Crystal record: MgMn2Sn2O5 (Cm)

MgMn2Sn2O5 was derived from MgCd2Zn2O5 (Cm; itself made from ZnO by substitution) by replacing Zn by Sn, then replacing Cd by Mn.

Method
PBEsol: plane-wave DFT (our DFT code), gave the structure
HSE06: hybrid DFT (our DFT code), at the PBEsol geometry
HISS: hybrid DFT (our DFT code), at the PBEsol geometry

Computing times, on virtual CPUs of a shared AMD EPYC server
Method | k-points | One run
PBEsol (our DFT code) | 7×7×7 | 3.9 min on 1 CPU
r2SCAN (VASP) | 7×7×7 | not given
HISS (our DFT code) | 5×5×5 | 1.7 min on 6 CPUs
HSE06 (our DFT code) | 5×5×5 | 99 s on 6 CPUs
One run is the wall time to compute the 10-atom cell from scratch, at fixed geometry with those k-points, plus any analysis of its bands, orbitals and charges, which differs between methods. Semilocal runs correct the energies, forces and stresses of HISS (our DFT code) and HSE06 (our DFT code) for a coarse k-mesh, and a single run's time leaves them out.

The cell's proportions changed by 26% as it relaxed. The formation energy's elemental references include antiferromagnetic fcc Mn. HISS is a doubly range-separated hybrid on PBE, with exact exchange only at middle range. The HSE06 k-mesh is coarse, which can put its gap about 0.1 eV off. Bulk MgMn2Sn2O5 was computed with parallel spins. At its relaxed geometry under PBEsol, the lower of two antiparallel starts ends about 195 meV per magnetic atom lower, so the moment, gap and stability given are not the ground state's.

Structure
The crystal is monoclinic (Cm). Its primitive cell in extended XYZ format, in Å:
10
Lattice="0 -3.2586 0 -6.7903 1.6293 1.0888 -0.6747 1.6293 -7.1484" pbc="T T T"
O -1.162 -1.629 -1.412
O -6.481 1.629 -2.097
O -4.009 0 -6.27
O -3.603 0 -1.987
O -2.343 -1.629 -4.352
Mg -3.091 -1.629 -1.047
Sn -6.635 1.629 0.056
Sn -4.303 1.629 -4.995
Mn -5.42 0 -2.714
Mn -1.807 0 -3.421

Properties
Property | Method and value
Band gap (eV) | PBEsol gives 0.00, HSE06 gives 1.39, HISS gives 2.07
Formation energy (eV/atom) | PBEsol gives −1.408
Spin moment per atom (μB) | PBEsol gives 0.97, HSE06 gives 1.00, HISS gives 1.00
Volume per atom (Å³) | PBEsol gives 16.06

It has no band gap in PBEsol. The machine-learned potential MACE-MPA-0 has no result, as it relaxes the parent to another structure.